Crystal record: Co3Ag2Cu2 (Cm)

The starting structure is that of Cu (Fm-3m), with 3/7 of the Cu replaced by Co and 2/7 of the Cu replaced by Ag in one ordered arrangement.

VASP relaxed the cell in PBEsol, with PBE PAW potentials (Co, Cu, Ag), a 500 eV cutoff, Gaussian smearing of 0.1 eV. That geometry also served for r2SCAN (Quantum ESPRESSO) and MVS (VASP). A copy was also relaxed with the machine-learned potential MACE-MPA-0.

Computing times, on virtual CPUs of a shared AMD EPYC server
Method | k-points | One run
PBEsol (VASP) | 14×14×6 | not given
r2SCAN (Quantum ESPRESSO) | 14×14×6 | 1.8 h on 16 CPUs
MVS (VASP) | 14×14×6 | not given
MACE-MPA-0 | n/a | under 1 s on 1 CPU
PBEsol+DMFT (w2dynamics) | 14×14×6 | not given
One run is the wall time to compute the 7-atom cell from scratch, at fixed geometry with those k-points, plus any analysis of its bands, orbitals and charges, which differs between methods. DMFT's k-points and times are for primitive cells, which can have fewer atoms, and one run covers its bands and all the iterations of its loop.

MVS is the meta-GGA “made very simple”, a forerunner of SCAN. The density of states is a broadened average over interpolated bands, and can be 20% or more from the value at the Fermi level itself. The spins were started parallel, and another order may lie lower.

Property | Method and value
Formation energy (eV/atom) | PBEsol gives 0.291, MACE-MPA-0 gives 0.276
Spin moment per atom (μB) | PBEsol gives 0.67, r2SCAN gives 0.80, MVS gives 0.80
Volume per atom (Å³) | PBEsol gives 12.56, MACE-MPA-0 gives 13.46
Bulk modulus (GPa) | MACE-MPA-0 gives 127
Density of states at E_F (states/eV per atom) | PBEsol gives 0.95, r2SCAN gives 0.59, MVS gives 0.86

It has no band gap in PBEsol, and the states at the Fermi level are mainly Co d. Dynamical mean-field theory (PBEsol+DMFT in w2dynamics; U = 7.3 eV and J = 0.88 eV on Co d) describes the paramagnet at 600 K. Such results depend on U and J. The paramagnet is a metal whose quasiparticles are damped, so its mass enhancement is rough. It has a mass enhancement of 3.1 and unscreened d moments of up to 1.2 μB.

At 0 K, MACE-MPA-0 finds no imaginary vibration in a supercell of 56 atoms. In PBEsol it is unstable against its elements.

The crystal is monoclinic (Cm). Its primitive cell in POSCAR format:
Co3Ag2Cu2
1.0
0 -2.6367 0
-5.269 1.3184 -0.2556
1.9496 0 -6.2358
Co Cu Ag
3 2 2
Direct
0.0134 0.0268 0.0222
0.5537 0.1074 0.7498
0.4218 0.8435 0.2546
0.7167 0.4335 0.1461
0.8683 0.7366 0.5401
0.135 0.2701 0.4422
0.2911 0.5821 0.8451